Relaxed structures: PbHg3SeTe3

Hydrostatic pressure was applied to PbHg3SeTe3. The atoms and the lattice relaxed at each pressure.

PbHg3SeTe3 (P4/mmm), at 1.5 GPa, relaxed in PBEsol (Quantum ESPRESSO):
{"group": "P4/mmm", "cell": {"a": 6.035, "c": 5.906}, "sites": [["Hg", "1d", 0.5, 0.5, 0.5], ["Hg", "2f", 0, 0.5, 0], ["Pb", "1b", 0, 0, 0.5], ["Se", "1a", 0, 0, 0], ["Te", "1c", 0.5, 0.5, 0], ["Te", "2e", 0, 0.5, 0.5]]}

PbHg3SeTe3 (P4/mmm), at 3 GPa, relaxed in PBEsol (Quantum ESPRESSO):
{"group": "P4/mmm", "cell": {"a": 5.982, "c": 5.874}, "sites": [["Hg", "1d", 0.5, 0.5, 0.5], ["Hg", "2f", 0, 0.5, 0], ["Pb", "1b", 0, 0, 0.5], ["Se", "1a", 0, 0, 0], ["Te", "1c", 0.5, 0.5, 0], ["Te", "2e", 0, 0.5, 0.5]]}

PbHg3SeTe3 (P4/mmm), at 4.5 GPa, relaxed in PBEsol (Quantum ESPRESSO):
{"group": "P4/mmm", "cell": {"a": 5.937, "c": 5.843}, "sites": [["Hg", "1d", 0.5, 0.5, 0.5], ["Hg", "2f", 0, 0.5, 0], ["Pb", "1b", 0, 0, 0.5], ["Se", "1a", 0, 0, 0], ["Te", "1c", 0.5, 0.5, 0], ["Te", "2e", 0, 0.5, 0.5]]}

PbHg3SeTe3 (P4/mmm), at 6 GPa, relaxed in PBEsol (Quantum ESPRESSO):
{"group": "P4/mmm", "cell": {"a": 5.897, "c": 5.814}, "sites": [["Hg", "1d", 0.5, 0.5, 0.5], ["Hg", "2f", 0, 0.5, 0], ["Pb", "1b", 0, 0, 0.5], ["Se", "1a", 0, 0, 0], ["Te", "1c", 0.5, 0.5, 0], ["Te", "2e", 0, 0.5, 0.5]]}
